La2TaNb3Co4 (C222)

This crystal was built from LaTa2Ir2 (I4/mmm) by replacing 75% of the Ta by Nb in an ordered pattern, then replacing Ir by Co.

Method
The geometry is from r2SCAN (500 eV cutoff) under symmetry constraints. Values from the hybrid HSEsol+SOC, PBEsol and the machine-learned potential PET-OMat-S follow a separate relaxation.

Computing times, on virtual CPUs of a shared AMD EPYC server
Method | k-points | One run
r2SCAN | 6×6×5 | 1.7 min on 1 CPU
PBEsol | 6×6×5 | 62 s on 1 CPU
r2SCAN (second run) | 6×6×5 | 66 s on 1 CPU
HSEsol+SOC | 6×6×5 | 6 min on 16 CPUs
PET-OMat-S | n/a | under 1 s on 1 CPU
One run is the wall time to compute the 10-atom cell from scratch, at fixed geometry with those k-points, plus any analysis of its bands, orbitals and charges, which differs between methods.

The properties listed below are for a state with no moment on Co. HSEsol+SOC tends to make a metal's bands too wide and its moments too large, so a GGA is often nearer to measurement. HSEsol is HSE06's screened hybrid on PBEsol in place of PBE. The density of states is a broadened average over interpolated bands, and can be 20% or more from the value at the Fermi level itself.

Structure
data_La2TaNb3Co4
_symmetry_space_group_name_H-M 'C222'
_symmetry_Int_Tables_number 21
_cell_length_a 6.11
_cell_length_b 10.086
_cell_length_c 6.091
_cell_angle_alpha 90
_cell_angle_beta 90
_cell_angle_gamma 90
loop_
_atom_site_label
_atom_site_fract_x
_atom_site_fract_y
_atom_site_fract_z
La1 0.25 0.75 0.2494
Nb1 0 0 0.5
Nb2 0 0.5 0
Nb3 0 0.5 0.5
Ta1 0 0 0
Co1 0.25 0.12 0.25

Properties
Formation energy (eV/atom): r2SCAN gives 0.044, PBEsol gives −0.052, PET-OMat-S gives −0.058
Volume per atom (Å³): r2SCAN gives 18.77, HSEsol+SOC gives 18.17, PBEsol gives 18.17, PET-OMat-S gives 19.18
Bulk modulus (GPa): PBEsol gives 126, PET-OMat-S gives 100
Density of states at E_F (states/eV per atom): r2SCAN gives 0.62, HSEsol+SOC gives 0.48, PBEsol gives 0.65
Shear modulus (GPa): PBEsol gives 50, PET-OMat-S gives 41
Debye temperature from elasticity (K): PBEsol gives 300, PET-OMat-S gives 275

It has no band gap in r2SCAN, and the states at the Fermi level are mainly Nb d, Co d and La d. It has none in HSEsol+SOC either.

Stability
At 0 K, r2SCAN finds no imaginary vibration at the zone centre. In r2SCAN it is unstable against its elements.